Pb2CuHgO4 (P4/mmm)

The starting structure is that of HgBa2CuO4 (P4/mmm), with Ba replaced by Pb.

We optimised the atoms and lattice with plane-wave PBEsol, keeping the symmetry. For comparison we relaxed it with the machine-learned potential PET-OMat-S.

Computing times, on virtual CPUs of a shared Intel Xeon (Granite Rapids) server
Method | k-points | One run
PBEsol | 10×10×4 | 59 s on 1 CPU
r2SCAN | 10×10×4 | 44 s on 1 CPU
PET-OMat-S | n/a | under 1 s on 1 CPU
One run is the wall time to compute the 8-atom cell from scratch, at fixed geometry with those k-points, plus any analysis of its bands, orbitals and charges, which differs between methods.

A machine-learned potential finds that this structure, once disturbed, distorts and gains at least 50 meV per atom. The density of states is a broadened average over interpolated bands, and can be 20% or more from the value at the Fermi level itself.

Property | Method and value
Formation energy (eV/atom) | PBEsol gives −0.738
Volume per atom (Å³) | PBEsol gives 16.26, PET-OMat-S gives 17.21
Density of states at E_F (states/eV per atom) | PBEsol gives 0.10

It has no band gap in PBEsol, and the states at the Fermi level are mainly Cu d and O p.

At 0 K, PET-OMat-S finds it unstable, with imaginary vibration at the zone centre (down to 74i cm⁻¹).

The crystal is tetragonal (P4/mmm). Its primitive cell in JSON:
{"lattice_angstrom": [[3.8025, 0.0, 0.0], [0.0, 3.8025, 0.0], [0.0, 0.0, 8.9986]], "species": ["O", "O", "O", "O", "Cu", "Hg", "Pb", "Pb"], "fractional": [[0.0, 0.0, 0.7802], [0.0, 0.0, 0.2198], [0.0, 0.5, 0.5], [0.5, 0.0, 0.5], [0.0, 0.0, 0.5], [0.0, 0.0, 0.0], [0.5, 0.5, 0.6941], [0.5, 0.5, 0.3059]]}